Computed properties of K2Zn2STe2 (C2/m)

This crystal was derived from K2Cd2STe2 (C2/m) by replacing Cd by Zn.

Method
r2SCAN: meta-GGA DFT (our DFT code), gave the structure
G0W0@r2SCAN: many-body GW (VASP), at the r2SCAN geometry
PBEsol: plane-wave DFT (our DFT code), relaxed for itself

Computing times, on virtual CPUs of a shared AMD EPYC server
Method | k-points | One run
r2SCAN (our DFT code) | 6×6×6 | 82 s on 1 CPU
PBEsol (our DFT code) | 6×6×6 | 59 s on 1 CPU
r2SCAN+D4 (our DFT code) | 6×6×6 | 42 s on 1 CPU
TASK (GPAW) | 6×6×6 | not given
HSE06 (our DFT code) | 4×4×4 | 47 s on 2 CPUs
G0W0@r2SCAN (VASP) | 3×3×3 | not given
evGW@r2SCAN (VASP) | 2×2×2 | not given
One run is the wall time to compute the 7-atom cell from scratch, at fixed geometry with those k-points, plus any analysis of its bands, orbitals and charges, which differs between methods.

The G0W0@r2SCAN gap is rough, as its basis and k-mesh aren't fully converged. Spin-orbit coupling is left out of the properties listed below, though the crystal holds Te. The formation energy's elemental references include the S8 molecule.

Properties
Band gap (eV): r2SCAN gives 1.92, G0W0@r2SCAN gives 2.92, PBEsol gives 1.51
Formation energy (eV/atom): r2SCAN gives −0.991, PBEsol gives −0.800
Volume per atom (Å³): r2SCAN gives 29.77, PBEsol gives 28.95
Mean static permittivity: r2SCAN gives 10.5, PBEsol gives 11.6
Bulk modulus (GPa): PBEsol gives 23
Harmonic-mean electron mass (m_e): r2SCAN gives 0.323, PBEsol gives 0.298

In r2SCAN the gap is indirect; the valence edge is mainly Te p and S p; the conduction edge is mainly Zn s. evGW@r2SCAN tends to overestimate gaps. The self-consistent evGW@r2SCAN in the program VASP gives a band gap of 3.28 eV.

Stability
At 0 K, r2SCAN finds no imaginary vibration at the zone centre.

Structure
data_K2Zn2STe2
_symmetry_space_group_name_H-M 'C2/m'
_symmetry_Int_Tables_number 12
_cell_length_a 13.775
_cell_length_b 4.332
_cell_length_c 8.199
_cell_angle_alpha 90
_cell_angle_beta 121.59
_cell_angle_gamma 90
loop_
_atom_site_label
_atom_site_fract_x
_atom_site_fract_y
_atom_site_fract_z
S1 0 0 0
K1 0.5555 0 0.3096
Zn1 0.1837 0 0.0697
Te1 0.192 0 0.7403